Computed properties of Al2GaAs3 (Cmc21)

Al2GaAs3 was derived from GaAs (P63mc) by replacing 66.7% of the Ga by Al in an ordered pattern.

Our DFT code relaxed the cell in PBE, with our DFT code's soft PAW datasets, plane waves to 420 eV, Gaussian smearing of 0.02 eV. That geometry also served for the hybrid HSE06 (VASP). A copy was also relaxed with the machine-learned potential PET-OMAD-S.

Computing times, on virtual CPUs of a shared Intel Xeon (Granite Rapids) server
Method | k-points | One run
PBE (our DFT code) | 4×4×4 | 1.7 min on 1 CPU
r2SCAN+rVV10 (our DFT code) | 4×4×4 | 79 s on 1 CPU
HSE06 (VASP) | 2×2×2 | not given
PET-OMAD-S | n/a | under 1 s on 1 CPU
One run is the wall time to compute the 12-atom cell from scratch, at fixed geometry with those k-points, plus any analysis of its bands, orbitals and charges, which differs between methods.

The HSE06 k-mesh misses a band edge, which was reached by a step of 0.34 eV along the PBE bands.

Property | PBE | HSE06 | PET-OMAD-S
Band gap (eV) | 1.27 | 2.02 | n/a
Formation energy (eV/atom) | −0.434 | n/a | −0.385
Volume per atom (Å³) | 23.56 | n/a | 22.86
Bulk modulus (GPa) | 65 | n/a | 69
Harmonic-mean hole mass (m_e) | 0.21 | n/a | n/a

In PBE the gap is direct in this ordered cell; the valence edge is mainly As p; the conduction edge is mainly Al s and As s.

At 0 K, PBE finds no imaginary vibration at the zone centre.

The crystal is orthorhombic (Cmc21). Its primitive cell in extended XYZ format, in Å:
12
Lattice="0 0 6.654 0.0011 7.0052 0 -6.0661 -3.5035 0" pbc="T T T"
Al 0 2.332 6.652
Al -4.041 2.336 6.652
Al -4.046 4.668 3.325
Al -2.022 1.17 3.325
Ga -2.021 5.837 0.002
Ga 0 4.67 3.329
As 0 2.33 2.485
As -4.04 2.337 2.485
As -2.028 -1.164 2.498
As -4.047 4.667 5.812
As -2.021 1.172 5.812
As -6.059 1.163 5.825

Al has 4 As at 2.48 to 2.49 Å; Ga has 4 As at 2.48 to 2.50 Å.